Relaxed structures: Ba4Fe3PbO12

In Ba4Fe3PbO12, one Ba atom in 8 was replaced by Ca, Sr or La. All runs used one cell of 40 atoms, in which the atoms and the lattice relaxed.

Ba4Fe3PbO12 (Im-3m), spin-polarized, relaxed in r2SCAN:
{"group": "Im-3m", "cell": {"a": 8.055}, "sites": [["Ba", "8c", 0.25, 0.25, 0.25], ["Fe", "6b", 0, 0, 0.5], ["O", "12d", 0, 0.25, 0.5], ["O", "12e", 0, 0, 0.2671], ["Pb", "2a", 0, 0, 0]]}

Ba4Fe3PbO12 (Im-3m), spin-polarized, relaxed in PBEsol:
{"group": "Im-3m", "cell": {"a": 8.005}, "sites": [["Ba", "8c", 0.25, 0.25, 0.25], ["Fe", "6b", 0, 0, 0.5], ["O", "12d", 0, 0.25, 0.5], ["O", "12e", 0, 0, 0.2704], ["Pb", "2a", 0, 0, 0]]}

Ca substituting for Ba in Ba4Fe3PbO12 (Im-3m), 1 in 8, spin-polarized, relaxed in r2SCAN:
{"group": "R-3m", "cell": {"a": 11.329, "c": 13.908}, "sites": [["Ba", "3b", 0, 0, 0.5], ["Ba", "9d", 0, 0.5, 0.5], ["Ba", "9e", 0, 0.5, 0], ["Ca", "3a", 0, 0, 0], ["Fe", "18h", 0.003, 0.5015, 0.749], ["O", "18f", 0, 0.2456, 0], ["O", "18g", 0, 0.2518, 0.5], ["O", "18h", 0.0862, 0.1724, 0.1561], ["O", "18h", 0.0895, 0.1789, 0.6617], ["Pb", "6c", 0, 0, 0.2495]]}

Ca substituting for Ba in Ba4Fe3PbO12 (Im-3m), 1 in 8, spin-polarized, relaxed in PBEsol:
{"group": "R-3m", "cell": {"a": 11.257, "c": 13.828}, "sites": [["Ba", "3b", 0, 0, 0.5], ["Ba", "9d", 0, 0.5, 0.5], ["Ba", "9e", 0, 0.5, 0], ["Ca", "3a", 0, 0, 0], ["Fe", "18h", 0.0027, 0.5013, 0.749], ["O", "18f", 0, 0.2466, 0], ["O", "18g", 0, 0.2519, 0.5], ["O", "18h", 0.0868, 0.1736, 0.1546], ["O", "18h", 0.0903, 0.1806, 0.6603], ["Pb", "6c", 0, 0, 0.2495]]}

Sr substituting for Ba in Ba4Fe3PbO12 (Im-3m), 1 in 8, spin-polarized, relaxed in r2SCAN:
{"group": "R-3m", "cell": {"a": 11.353, "c": 13.926}, "sites": [["Ba", "3b", 0, 0, 0.5], ["Ba", "9d", 0, 0.5, 0.5], ["Ba", "9e", 0, 0.5, 0], ["Fe", "18h", 0.0018, 0.5009, 0.7494], ["O", "18f", 0, 0.2473, 0], ["O", "18g", 0, 0.2512, 0.5], ["O", "18h", 0.0873, 0.1746, 0.1581], ["O", "18h", 0.0893, 0.1786, 0.6613], ["Pb", "6c", 0, 0, 0.2498], ["Sr", "3a", 0, 0, 0]]}

Sr substituting for Ba in Ba4Fe3PbO12 (Im-3m), 1 in 8, spin-polarized, relaxed in PBEsol:
{"group": "R-3m", "cell": {"a": 11.281, "c": 13.845}, "sites": [["Ba", "3b", 0, 0, 0.5], ["Ba", "9d", 0, 0.5, 0.5], ["Ba", "9e", 0, 0.5, 0], ["Fe", "18h", 0.0017, 0.5008, 0.7495], ["O", "18f", 0, 0.2477, 0], ["O", "18g", 0, 0.2512, 0.5], ["O", "18h", 0.0881, 0.1763, 0.157], ["O", "18h", 0.0903, 0.1806, 0.66], ["Pb", "6c", 0, 0, 0.2499], ["Sr", "3a", 0, 0, 0]]}

La substituting for Ba in Ba4Fe3PbO12 (Im-3m), 1 in 8, spin-polarized, relaxed in r2SCAN:
{"group": "R-3m", "cell": {"a": 11.354, "c": 13.991}, "sites": [["Ba", "3b", 0, 0, 0.5], ["Ba", "9d", 0, 0.5, 0.5], ["Ba", "9e", 0, 0.5, 0], ["Fe", "18h", 0.0019, 0.5009, 0.7501], ["La", "3a", 0, 0, 0], ["O", "18f", 0, 0.2421, 0], ["O", "18g", 0, 0.2524, 0.5], ["O", "18h", 0.0846, 0.1692, 0.1556], ["O", "18h", 0.0894, 0.1789, 0.6617], ["Pb", "6c", 0, 0, 0.2517]]}

La substituting for Ba in Ba4Fe3PbO12 (Im-3m), 1 in 8, spin-polarized, relaxed in PBEsol:
{"group": "R-3m", "cell": {"a": 11.265, "c": 13.922}, "sites": [["Ba", "3b", 0, 0, 0.5], ["Ba", "9d", 0, 0.5, 0.5], ["Ba", "9e", 0, 0.5, 0], ["Fe", "18h", 0.0024, 0.5012, 0.75], ["La", "3a", 0, 0, 0], ["O", "18f", 0, 0.2425, 0], ["O", "18g", 0, 0.253, 0.5], ["O", "18h", 0.0853, 0.1706, 0.153], ["O", "18h", 0.0909, 0.1819, 0.6593], ["Pb", "6c", 0, 0, 0.2522]]}
